Relaxed structures: ZrSiO4

The amount of N in ZrSiO4 was varied, by putting it in place of one O atom in cells of 48, 24 and 12 atoms. In each cell the atoms and the lattice relaxed.

N substituting for O in ZrSiO4 (I41/a), 3.12% N, spin-polarized, relaxed in PBEsol:
48
Lattice="4.7544 4.7456 -0.0024 4.7371 -4.7282 -0.0133 0.0087 -4.749 -10.4839" pbc="T T T"
Si 4.741 -9.468 -10.487
Si 4.748 -4.738 -10.481
Zr 7.125 -2.365 -10.485
O 3.516 -5.495 -9.666
O 8.263 -5.482 -9.679
O 1.235 -3.985 -9.656
O 5.981 -3.981 -9.667
O 5.979 -6.346 -8.698
O 3.525 -3.127 -8.688
O 8.27 -3.116 -8.697
O 5.989 -1.616 -8.686
Si 4.749 -7.105 -7.884
Zr 2.379 -4.743 -7.867
Zr 7.125 -4.736 -7.878
Si 4.755 -2.37 -7.872
O 4.003 -1.141 -7.055
O 4.005 -5.881 -7.048
O 0.769 -3.599 -7.048
O 5.508 -3.595 -7.042
O 3.14 -3.614 -6.079
O 7.882 -3.585 -6.102
O 1.646 -1.138 -6.058
O 6.383 -1.143 -6.076
Zr 4.753 -4.747 -5.256
Si 2.401 -2.379 -5.252
Si 7.126 -2.372 -5.268
Zr 4.764 0.019 -5.26
O 1.179 -3.122 -4.428
O 5.928 -3.136 -4.414
O 3.652 -1.654 -4.446
O 8.347 -1.631 -4.428
N 3.632 0.749 -3.483
O 3.605 -3.994 -3.446
O 1.113 -0.756 -3.45
O 5.874 -0.735 -3.439
Zr 4.723 -2.352 -2.628
Si 2.322 0.013 -2.625
Si 7.119 0.015 -2.628
Zr 4.766 2.381 -2.615
O 6.323 -3.493 -1.797
O 3.107 -1.213 -1.819
O 7.862 -1.219 -1.809
O 6.374 1.242 -1.799
O 3.974 -3.492 -0.824
O 5.484 -1.214 -0.828
O 3.989 1.239 -0.816
O 5.508 3.53 -0.81
Zr 7.111 -2.351 -0.017

N substituting for O in ZrSiO4 (I41/a), 6.25% N, spin-polarized, relaxed in PBEsol:
24
Lattice="-2.3696 -2.3918 -5.2408 2.4054 2.3655 -5.2451 4.7411 -4.7234 -0.028" pbc="T T T"
O 3.529 -3.125 -8.693
N 1.281 -1.639 -8.729
O 0.755 -3.599 -7.076
O 5.517 -3.597 -7.054
O 4.028 -1.14 -7.062
O -0.762 -1.159 -7.021
O 3.135 -3.614 -6.091
O 1.654 -1.138 -6.058
Zr 0.006 -4.735 -5.261
Si 2.406 -2.381 -5.255
Si 7.145 -2.359 -5.275
Zr 0.021 -0.02 -5.249
O 3.664 -1.655 -4.456
O 1.178 -3.126 -4.439
O 5.947 -3.132 -4.426
O -1.15 -1.648 -4.404
O 3.612 -3.995 -3.46
O 1.12 -0.757 -3.456
Si 2.37 -4.733 -2.642
Zr 0.012 -2.37 -2.62
Zr 4.738 -2.353 -2.641
Si 2.334 0.015 -2.64
O 3.99 -3.5 -0.842
O 0.761 -1.211 -0.833

N substituting for O in ZrSiO4 (I41/a), 12.5% N, spin-polarized, relaxed in PBEsol:
12
Lattice="-0.0355 -4.7461 -0.0231 -4.7818 -0.0355 0.0317 2.4083 -2.3809 -5.2797" pbc="T T T"
O -1.145 -6.451 -4.452
O 1.23 -3.157 -4.432
O 1.086 -5.5 -3.478
N -1.129 -4.034 -3.494
Si -2.463 -4.757 -2.647
Zr -0.01 -2.37 -2.625
O -3.185 -3.543 -1.778
O -1.651 -1.233 -1.802
O -0.77 -3.516 -0.818
O -4.029 -1.258 -0.817
Zr -2.402 -2.378 -0.007
Si -4.766 -0.043 0.031
